Relaxed structures: Sc3AlN4

One point defect at a time was put into Sc3AlN4: N vacancy (next to 6 Sc); O interstitial. The perfect cell has 32 atoms. Its lattice was held, and the atoms relaxed.

A neutral N vacancy (next to 6 Sc) in Sc3AlN4 (Pm-3m), 32-atom cell, spin-polarized, relaxed in PBEsol (VASP):
{"group": "Im-3m", "cell": {"a": 8.789}, "sites": [["Al", "8c", 0.25, 0.25, 0.25], ["N", "6b", 0, 0, 0.5], ["N", "24h", 0, 0.2488, 0.2488], ["Sc", "12d", 0, 0.25, 0.5], ["Sc", "12e", 0, 0, 0.2565]]}
